Relaxed structures: NbNiTe5

Sheets with different numbers of (010) layers were taken from layered NbNiTe5, stacked as in the bulk. Each sheet stands free in vacuum, and its atoms and in-plane lattice relaxed.

NbNiTe5 (Cmcm), relaxed in r2SCAN+D3(BJ):
{"group": "Cmcm", "cell": {"a": 3.68, "b": 13.27, "c": 15.104}, "sites": [["Nb", "4c", 0, 0.4898, 0.75], ["Ni", "4a", 0, 0, 0], ["Te", "4c", 0, 0.1711, 0.25], ["Te", "8f", 0, 0.1018, 0.6436], ["Te", "8f", 0, 0.3954, 0.5746]]}

NbNiTe5 (Cmcm), relaxed in rVV10:
{"group": "Cmcm", "cell": {"a": 3.745, "b": 13.397, "c": 15.424}, "sites": [["Nb", "4c", 0, 0.4895, 0.75], ["Ni", "4a", 0, 0, 0], ["Te", "4c", 0, 0.1723, 0.25], ["Te", "8f", 0, 0.1025, 0.644], ["Te", "8f", 0, 0.3942, 0.5746]]}

A sheet of NbNiTe5 (Cmcm), 1 layer, relaxed in r2SCAN+D3(BJ):
14
Lattice="3.6898 0 0 0 14.9746 0 0 0 17.6176" pbc="T T F"
Te 0 11.231 6.589
Te 0 2.135 7.387
Te 0 5.353 7.387
Te 1.845 8.622 7.422
Te 1.845 13.84 7.422
Ni 0 0 8.809
Ni 0 7.487 8.809
Nb 1.845 11.231 8.752
Nb 1.845 3.744 8.866
Te 1.845 1.134 10.196
Te 1.845 6.353 10.196
Te 0 9.622 10.231
Te 0 12.84 10.231
Te 0 3.744 11.028

A sheet of NbNiTe5 (Cmcm), 1 layer, relaxed in rVV10:
14
Lattice="3.7617 0 0 0 15.2587 0 0 0 17.6176" pbc="T T F"
Te 0 11.444 6.529
Te 0 2.213 7.372
Te 0 5.416 7.372
Te 1.881 8.777 7.413
Te 1.881 14.111 7.413
Nb 1.881 11.444 8.728
Ni 0 0 8.809
Ni 0 7.629 8.809
Nb 1.881 3.815 8.89
Te 1.881 1.147 10.205
Te 1.881 6.482 10.205
Te 0 9.843 10.246
Te 0 13.046 10.246
Te 0 3.815 11.088

A sheet of NbNiTe5 (Cmcm), 2 layers, relaxed in r2SCAN+D3(BJ):
28
Lattice="3.6867 0 0 0 15.03 0 0 0 24.315" pbc="T T F"
Te 0 11.272 6.561
Te 0 2.154 7.42
Te 0 5.361 7.42
Te 1.843 8.647 7.437
Te 1.843 13.898 7.437
Nb 1.843 11.272 8.717
Ni 0 0.007 8.829
Ni 0 7.508 8.829
Nb 1.843 3.757 8.901
Te 1.843 1.129 10.209
Te 1.843 6.386 10.209
Te 0 9.671 10.2
Te 0 12.874 10.2
Te 0 3.757 11.05
Te 1.843 11.272 13.265
Te 1.843 2.156 14.115
Te 1.843 5.359 14.115
Te 0 8.644 14.106
Te 0 13.901 14.106
Nb 0 11.272 15.414
Ni 1.843 7.522 15.486
Ni 1.843 15.023 15.486
Nb 0 3.757 15.598
Te 0 1.132 16.878
Te 0 6.383 16.878
Te 1.843 9.669 16.895
Te 1.843 12.876 16.895
Te 1.843 3.757 17.754

A sheet of NbNiTe5 (Cmcm), 2 layers, relaxed in rVV10:
28
Lattice="3.7473 0 0 0 15.3291 0 0 0 24.315" pbc="T T F"
Te 0 11.497 6.491
Te 0 2.206 7.372
Te 0 5.458 7.372
Te 1.874 8.818 7.383
Te 1.874 14.175 7.383
Nb 1.874 11.497 8.679
Ni 0 0.008 8.805
Ni 0 7.657 8.805
Nb 1.874 3.832 8.88
Te 1.874 1.152 10.212
Te 1.874 6.513 10.212
Te 0 9.871 10.193
Te 0 13.123 10.193
Te 0 3.832 11.063
Te 1.874 11.497 13.252
Te 1.874 2.206 14.123
Te 1.874 5.458 14.123
Te 0 8.816 14.103
Te 0 14.177 14.103
Nb 0 11.497 15.436
Ni 1.874 7.672 15.51
Ni 1.874 15.321 15.51
Nb 0 3.832 15.636
Te 0 1.154 16.932
Te 0 6.511 16.932
Te 1.874 9.871 16.943
Te 1.874 13.123 16.943
Te 1.874 3.832 17.824
